Relaxed structures: NbPdSi

The amount of Li in NbPdSi was varied, by putting it in place of one Si atom in cells of 24 and 12 atoms. In each cell the atoms and the lattice relaxed.

Li substituting for Si in NbPdSi (Pnma), 12.5% Li, relaxed in r2SCAN:
24
Lattice="-6.4751 3.7301 0.0094 6.4751 3.7301 -0.0094 0.011 3.7301 -7.4438" pbc="T T T"
Pd -2.268 8.393 -6.966
Pd 4.201 8.393 -7.008
Si 1.782 4.663 -6.467
Si 1.72 8.393 -6.442
Nb -0.16 6.484 -6.221
Nb -0.16 10.301 -6.221
Nb 3.045 6.538 -4.952
Nb -3.43 6.517 -4.943
Si -1.503 4.663 -4.68
Li -1.455 8.393 -4.708
Pd 0.958 4.663 -4.168
Pd 0.936 8.393 -4.166
Pd -0.948 2.792 -3.278
Pd -0.948 6.533 -3.278
Si 1.498 2.794 -2.76
Si 1.498 6.531 -2.76
Nb -3.044 4.663 -2.48
Nb 3.437 4.663 -2.506
Nb 0.178 0.933 -1.242
Nb 0.168 4.663 -1.2
Si -1.732 2.81 -0.978
Si -1.732 6.515 -0.978
Pd -4.192 2.783 -0.458
Pd 2.283 2.813 -0.467

Li substituting for Si in NbPdSi (Pnma), 12.5% Li, relaxed in PBEsol:
24
Lattice="-6.4121 3.7269 0.0063 6.4121 3.7269 -0.0063 0.0075 3.7269 -7.3957" pbc="T T T"
Pd 4.157 8.385 -6.961
Pd -2.247 8.386 -6.929
Si 1.748 4.659 -6.429
Si 1.693 8.386 -6.406
Nb -0.169 6.486 -6.163
Nb -0.169 10.285 -6.163
Nb -3.395 6.516 -4.925
Nb 3.017 6.528 -4.931
Li -1.455 8.386 -4.675
Si -1.498 4.659 -4.645
Pd 0.949 4.659 -4.14
Pd 0.929 8.386 -4.136
Pd -0.943 2.786 -3.259
Pd -0.943 6.531 -3.259
Si 1.49 2.793 -2.744
Si 1.49 6.524 -2.744
Nb -3.015 4.659 -2.455
Nb 3.405 4.659 -2.479
Nb 0.178 0.932 -1.249
Nb 0.172 4.659 -1.209
Si -1.707 2.806 -0.968
Si -1.707 6.511 -0.968
Pd -4.152 2.782 -0.451
Pd 2.26 2.808 -0.458

Li substituting for Si in NbPdSi (Pnma), 12.5% Li, relaxed in r2SCAN+rVV10:
24
Lattice="-6.4533 3.7237 0.0079 6.4533 3.7237 -0.0079 0.0093 3.7237 -7.4227" pbc="T T T"
Pd 4.185 8.378 -6.988
Pd -2.261 8.378 -6.946
Si 1.771 4.655 -6.449
Si 1.713 8.378 -6.424
Nb -0.164 6.476 -6.197
Nb -0.164 10.28 -6.197
Nb -3.418 6.507 -4.932
Nb 3.035 6.525 -4.94
Si -1.5 4.655 -4.666
Li -1.456 8.378 -4.693
Pd 0.953 4.655 -4.156
Pd 0.929 8.378 -4.155
Pd -0.945 2.785 -3.271
Pd -0.945 6.524 -3.271
Si 1.494 2.79 -2.752
Si 1.494 6.519 -2.752
Nb -3.034 4.655 -2.472
Nb 3.426 4.655 -2.497
Nb 0.178 0.931 -1.243
Nb 0.17 4.655 -1.201
Si -1.725 2.806 -0.976
Si -1.725 6.503 -0.976
Pd -4.177 2.778 -0.456
Pd 2.277 2.807 -0.463

Li substituting for Si in NbPdSi (Pnma), 12.5% Li, relaxed in HSE06:
24
Lattice="-6.4753 3.7059 0.0107 6.4753 3.7059 -0.0107 0.0126 3.7059 -7.4217" pbc="T T T"
Pd 4.207 8.338 -6.992
Pd -2.267 8.338 -6.943
Si 1.79 4.632 -6.445
Si 1.727 8.338 -6.415
Nb -0.153 6.441 -6.212
Nb -0.153 10.236 -6.212
Nb -3.432 6.47 -4.917
Nb 3.043 6.501 -4.928
Si -1.5 4.632 -4.672
Li -1.453 8.338 -4.697
Pd 0.961 4.632 -4.154
Pd 0.931 8.338 -4.153
Pd -0.947 2.778 -3.27
Pd -0.947 6.487 -3.27
Si 1.497 2.775 -2.749
Si 1.497 6.49 -2.749
Nb -3.044 4.632 -2.483
Nb 3.437 4.632 -2.509
Nb 0.179 0.926 -1.226
Nb 0.163 4.632 -1.181
Si -1.736 2.795 -0.981
Si -1.736 6.47 -0.981
Pd -4.194 2.76 -0.456
Pd 2.281 2.798 -0.467

Li substituting for Si in NbPdSi (Pnma), 25% Li, relaxed in r2SCAN:
12
Lattice="0 -3.7171 0 -6.4613 0 0.0223 0.026 0 -7.4477" pbc="T T T"
Pd -2.246 -2.788 -6.981
Si -4.695 -2.788 -6.43
Nb -0.135 -0.929 -6.205
Nb -3.417 -0.929 -4.936
Li -1.461 -2.788 -4.69
Pd -5.528 -2.788 -4.156
Pd -0.95 -0.929 -3.27
Si -4.975 -0.929 -2.753
Nb -3.032 -2.788 -2.487
Nb -6.28 -2.788 -1.222
Si -1.716 -0.929 -0.97
Pd -4.176 -0.929 -0.452

Li substituting for Si in NbPdSi (Pnma), 25% Li, relaxed in PBEsol:
12
Lattice="0 -3.7139 0 -6.3967 0 0.0173 0.0202 0 -7.3958" pbc="T T T"
Pd -2.231 -2.785 -6.935
Si -4.67 -2.785 -6.396
Nb -0.156 -0.928 -6.139
Nb -3.377 -0.928 -4.919
Li -1.458 -2.785 -4.655
Pd -5.468 -2.785 -4.126
Pd -0.943 -0.928 -3.257
Si -4.915 -0.928 -2.739
Nb -2.996 -2.785 -2.462
Nb -6.216 -2.785 -1.239
Si -1.691 -0.928 -0.961
Pd -4.137 -0.928 -0.444

Li substituting for Si in NbPdSi (Pnma), 25% Li, relaxed in r2SCAN+rVV10:
12
Lattice="0 -3.711 0 -6.4365 0 0.0205 0.0239 0 -7.4272" pbc="T T T"
Pd -2.241 -2.783 -6.961
Si -4.685 -2.783 -6.416
Nb -0.143 -0.928 -6.177
Nb -3.4 -0.928 -4.927
Li -1.459 -2.783 -4.676
Pd -5.509 -2.783 -4.145
Pd -0.947 -0.928 -3.266
Si -4.953 -0.928 -2.748
Nb -3.018 -2.783 -2.479
Nb -6.256 -2.783 -1.229
Si -1.707 -0.928 -0.967
Pd -4.159 -0.928 -0.45

Li substituting for Si in NbPdSi (Pnma), 25% Li, relaxed in HSE06:
12
Lattice="0 -3.689 0 -6.465 0 0.0248 0.029 0 -7.4336" pbc="T T T"
Pd -2.244 -2.767 -6.971
Si -4.685 -2.767 -6.41
Nb -0.122 -0.922 -6.211
Nb -3.423 -0.922 -4.911
Li -1.455 -2.767 -4.688
Pd -5.535 -2.767 -4.15
Pd -0.954 -0.922 -3.255
Si -4.986 -0.922 -2.743
Nb -3.04 -2.767 -2.495
Nb -6.281 -2.767 -1.195
Si -1.719 -0.922 -0.971
Pd -4.174 -0.922 -0.453
